Relaxed structures: CaCoF4

Films of CaCoF4 were cut with (001) or (101) faces. Each has the bulk's composition, and bare surfaces. Indices refer to the conventional cell of the ordered crystal (I41/a). The in-plane lattice was held at the bulk's, and all atoms relaxed.

The (101) surface of CaCoF4 (I41/a), 9.4 Å film, spin-polarized, relaxed in HSE06:
24
Lattice="5.2993 0 0 -2.6497 6.118 0 0 0 21.5384" pbc="T T F"
F 3.398 1.981 6.457
Ca -0.49 3.599 6.964
F -1.517 5.623 7.132
F 1.058 5.215 7.283
Co 2.411 0.902 7.774
F 0.951 2.278 8.02
Co 2.416 5.127 8.743
F 3.715 3.56 8.836
F 3.687 0.803 9.35
F 1.028 0.21 9.735
F 1.106 4.328 9.988
Ca -0.028 2.344 10.217
Ca 0.028 5.877 11.321
F -1.106 3.894 11.55
F 1.621 1.893 11.803
F 4.262 1.301 12.188
F 1.584 4.662 12.702
Co 2.883 3.095 12.795
F -0.951 5.944 13.518
Co 0.239 1.201 13.764
F -1.058 3.006 14.255
F 1.517 2.599 14.407
Ca 0.49 4.622 14.574
F 4.551 0.123 15.082

The (101) surface of CaCoF4 (I41/a), 9.4 Å film, spin-polarized, relaxed in PBEsol:
24
Lattice="5.2403 0 0 -2.6201 6.0506 0 0 0 21.5384" pbc="T T F"
F 3.301 1.947 6.518
Ca -0.548 3.565 7.008
F -1.573 5.582 7.15
F 0.989 5.189 7.319
Co 2.336 0.879 7.836
F 0.901 2.274 8.045
Co 2.354 5.1 8.75
F 3.639 3.537 8.882
F 3.657 0.794 9.366
F 1.046 0.219 9.713
F 1.083 4.281 9.991
Ca -0.033 2.323 10.215
Ca 0.033 5.808 11.324
F -1.083 3.85 11.548
F 1.574 1.861 11.826
F 4.203 1.287 12.172
F 1.602 4.594 12.656
Co 2.886 3.031 12.788
F -0.901 5.858 13.493
Co 0.285 1.202 13.703
F -0.989 2.942 14.219
F 1.573 2.549 14.389
Ca 0.548 4.567 14.531
F 4.559 0.133 15.02

The (101) surface of CaCoF4 (I41/a), 9.4 Å film, spin-polarized, relaxed in r2SCAN:
24
Lattice="5.2558 0 0 -2.6279 6.0396 0 0 0 21.5384" pbc="T T F"
F 3.293 1.904 6.493
Ca -0.561 3.527 6.952
F -1.61 5.54 7.125
F 0.954 5.162 7.329
Co 2.33 0.848 7.845
F 0.903 2.267 8.028
Co 2.363 5.071 8.743
F 3.651 3.498 8.851
F 3.693 0.766 9.372
F 1.087 0.223 9.676
F 1.118 4.254 10.021
Ca -0.04 2.318 10.203
Ca 0.04 5.798 11.335
F -1.118 3.862 11.517
F 1.541 1.854 11.862
F 4.191 1.311 12.167
F 1.605 4.618 12.687
Co 2.893 3.046 12.795
F -0.903 5.849 13.511
Co 0.298 1.228 13.693
F -0.954 2.954 14.209
F 1.61 2.576 14.413
Ca 0.561 4.589 14.587
F 4.591 0.172 15.046

The (101) surface of CaCoF4 (I41/a), 9.4 Å film, spin-polarized, relaxed in r2SCAN+rVV10:
24
Lattice="5.2291 0 0 -2.6146 5.992 0 0 0 21.5384" pbc="T T F"
F 3.265 1.878 6.482
Ca -0.563 3.493 6.94
F -1.613 5.498 7.126
F 0.944 5.118 7.339
Co 2.318 0.841 7.858
F 0.901 2.26 8.036
Co 2.35 5.021 8.749
F 3.63 3.449 8.843
F 3.68 0.75 9.379
F 1.091 0.219 9.674
F 1.13 4.211 10.046
Ca -0.04 2.297 10.2
Ca 0.04 5.755 11.338
F -1.13 3.842 11.492
F 1.524 1.841 11.864
F 4.163 1.31 12.16
F 1.599 4.603 12.696
Co 2.879 3.031 12.789
F -0.901 5.793 13.502
Co 0.296 1.219 13.68
F -0.944 2.934 14.2
F 1.613 2.555 14.412
Ca 0.563 4.559 14.598
F 4.579 0.183 15.057
